Relaxed structures: Ga4AlAs4Sb

Films of Ga4AlAs4Sb with (100) faces were cut to different thicknesses. Each has the bulk's composition, and bare surfaces. Indices refer to the conventional cell of the ordered crystal (Imm2). On the tetragonal axes of the simpler crystal in which Al and Ga aren't told apart, (100) is of the type {100}. The in-plane lattice was held at the bulk's, and all atoms relaxed.

The (100) surface of Ga4AlAs4Sb (Imm2), 4.1 Å film, relaxed in PBE (VASP):
20
Lattice="29.0895 0 0 0 4.1373 0 0 0 15.068" pbc="T T F"
Sb 1.889 0 6.023
As 19.166 0 6.064
As 7.273 0 6.296
As 13.407 0 6.395
As 24.855 0 6.495
Al 20.077 2.069 7.087
Ga 8.331 2.069 7.17
Ga 2.91 2.069 7.29
Ga 14.369 2.069 7.384
Ga 25.899 2.069 7.378
Ga 11.354 0 7.69
Ga 28.914 0 7.684
Ga 17.454 0 7.778
Ga 22.876 0 7.898
Al 5.532 0 7.981
As 10.311 2.069 8.573
As 27.952 2.069 8.673
As 21.817 2.069 8.772
As 4.621 2.069 9.004
Sb 16.433 2.069 9.045

The (100) surface of Ga4AlAs4Sb (Imm2), 6.2 Å film, relaxed in PBE (VASP):
30
Lattice="29.0895 0 0 0 4.1373 0 0 0 17.136" pbc="T T F"
Sb 1.41 0 6.11
As 7.226 0 6.313
As 12.906 0 6.291
As 19.063 0 6.285
As 24.701 0 6.298
Ga 2.807 2.069 6.892
Ga 8.446 2.069 6.928
Ga 14.166 2.069 6.852
Al 20.259 2.069 6.909
Ga 25.931 2.069 6.909
Ga 0.19 0 8.568
Al 6.091 0 8.568
Ga 11.796 0 8.568
Ga 17.945 0 8.568
Ga 23.572 0 8.568
As 4.641 2.069 8.568
As 10.325 2.069 8.568
Sb 16.242 2.069 8.568
As 22.097 2.069 8.568
As 27.794 2.069 8.568
Ga 2.807 2.069 10.244
Ga 8.446 2.069 10.208
Al 20.259 2.069 10.227
Ga 25.931 2.069 10.227
Ga 14.166 2.069 10.284
As 7.226 0 10.823
As 12.906 0 10.845
As 24.701 0 10.838
As 19.063 0 10.851
Sb 1.41 0 11.026

The (100) surface of Ga4AlAs4Sb (Imm2), 8.3 Å film, relaxed in PBE (VASP):
40
Lattice="29.0895 0 0 0 4.1373 0 0 0 19.204" pbc="T T F"
Sb 1.443 0 6.141
As 12.854 0 6.208
As 19.091 0 6.199
As 7.234 0 6.326
As 24.689 0 6.33
Ga 14.081 2.069 6.827
Ga 8.401 2.069 7.044
Al 20.2 2.069 6.973
Ga 2.752 2.069 7.082
Ga 25.855 2.069 7.065
Ga 17.793 0 8.335
Ga 11.719 0 8.438
Ga 0.062 0 8.472
Al 6.009 0 8.492
Ga 23.424 0 8.486
Sb 16.146 2.069 8.487
As 10.292 2.069 8.617
As 21.992 2.069 8.639
As 4.599 2.069 8.707
As 27.715 2.069 8.678
As 13.17 0 10.526
As 19.144 0 10.497
As 7.447 0 10.565
As 24.836 0 10.587
Sb 1.602 0 10.717
Ga 8.88 2.069 10.718
Ga 14.607 2.069 10.732
Al 20.554 2.069 10.712
Ga 26.263 2.069 10.766
Ga 3.248 2.069 10.869
Ga 11.31 0 12.139
Ga 17.297 0 12.122
Al 5.656 0 12.231
Ga 22.946 0 12.16
Ga 28.625 0 12.377
As 10.144 2.069 12.874
As 21.778 2.069 12.878
As 4.547 2.069 13.005
As 27.399 2.069 12.996
Sb 15.988 2.069 13.063
